Relaxed structures: Sc3AlN4

A uniaxial stress strained Sc3AlN4 along [11-20]. Positive strain is tensile. Indices refer to the conventional cell of the ordered crystal (R-3m). On the cubic axes of the simpler crystal in which Al and Sc aren't told apart, [11-20] is of the type <110>. The atoms and the rest of the lattice relaxed, so that the only stress is the imposed one.

Sc3AlN4 (R-3m), -0.5% uniaxial strain along [11-20], relaxed in PBE (VASP):
{"group": "C2/m", "cell": {"a": 5.427, "b": 3.113, "c": 10.327, "beta": 99.98}, "sites": [["Al", "2d", 0, 0.5, 0.5], ["N", "4i", 0.124, 0.5, 0.8705], ["N", "4i", 0.1283, 0, 0.3887], ["Sc", "2a", 0, 0, 0], ["Sc", "4i", 0.2478, 0, 0.7407]]}

Sc3AlN4 (R-3m), -0.5% uniaxial strain along [11-20], relaxed in LDA (CP2K):
{"group": "C2/m", "cell": {"a": 5.326, "b": 3.056, "c": 10.136, "beta": 100.01}, "sites": [["Al", "2d", 0, 0.5, 0.5], ["N", "4i", 0.1239, 0.5, 0.8705], ["N", "4i", 0.1283, 0, 0.3883], ["Sc", "2a", 0, 0, 0], ["Sc", "4i", 0.2476, 0, 0.7406]]}

Sc3AlN4 (R-3m), -1% uniaxial strain along [11-20], relaxed in PBE (VASP):
{"group": "C2/m", "cell": {"a": 5.435, "b": 3.097, "c": 10.332, "beta": 99.89}, "sites": [["Al", "2d", 0, 0.5, 0.5], ["N", "4i", 0.1244, 0.5, 0.8704], ["N", "4i", 0.127, 0, 0.3888], ["Sc", "2a", 0, 0, 0], ["Sc", "4i", 0.2487, 0, 0.7407]]}

Sc3AlN4 (R-3m), -1% uniaxial strain along [11-20], relaxed in LDA (CP2K):
{"group": "C2/m", "cell": {"a": 5.333, "b": 3.04, "c": 10.142, "beta": 99.95}, "sites": [["Al", "2d", 0, 0.5, 0.5], ["N", "4i", 0.1243, 0.5, 0.8705], ["N", "4i", 0.1272, 0, 0.3883], ["Sc", "2a", 0, 0, 0], ["Sc", "4i", 0.2484, 0, 0.7406]]}

Sc3AlN4 (R-3m), -1.5% uniaxial strain along [11-20], relaxed in PBE (VASP):
{"group": "C2/m", "cell": {"a": 5.443, "b": 3.082, "c": 10.337, "beta": 99.8}, "sites": [["Al", "2d", 0, 0.5, 0.5], ["N", "4i", 0.1249, 0.5, 0.8704], ["N", "4i", 0.1257, 0, 0.3888], ["Sc", "2a", 0, 0, 0], ["Sc", "4i", 0.2496, 0, 0.7407]]}

Sc3AlN4 (R-3m), -1.5% uniaxial strain along [11-20], relaxed in LDA (CP2K):
{"group": "C2/m", "cell": {"a": 5.34, "b": 3.025, "c": 10.149, "beta": 99.89}, "sites": [["Al", "2d", 0, 0.5, 0.5], ["N", "4i", 0.1247, 0.5, 0.8705], ["N", "4i", 0.1261, 0, 0.3884], ["Sc", "2a", 0, 0, 0], ["Sc", "4i", 0.2492, 0, 0.7406]]}

Sc3AlN4 (R-3m), -1.5% uniaxial strain along [11-20], other dimensions held, relaxed in PBE (VASP):
{"group": "C2/m", "cell": {"a": 5.419, "b": 3.082, "c": 10.323, "beta": 100.08}, "sites": [["Al", "2d", 0, 0.5, 0.5], ["N", "4i", 0.1244, 0.5, 0.8704], ["N", "4i", 0.1271, 0, 0.3889], ["Sc", "2a", 0, 0, 0], ["Sc", "4i", 0.2486, 0, 0.7406]]}

Sc3AlN4 (R-3m), -1.5% uniaxial strain along [11-20], other dimensions held, relaxed in LDA (CP2K):
{"group": "C2/m", "cell": {"a": 5.319, "b": 3.025, "c": 10.131, "beta": 100.08}, "sites": [["Al", "2d", 0, 0.5, 0.5], ["N", "4i", 0.1243, 0.5, 0.8704], ["N", "4i", 0.1272, 0, 0.3885], ["Sc", "2a", 0, 0, 0], ["Sc", "4i", 0.2484, 0, 0.7406]]}
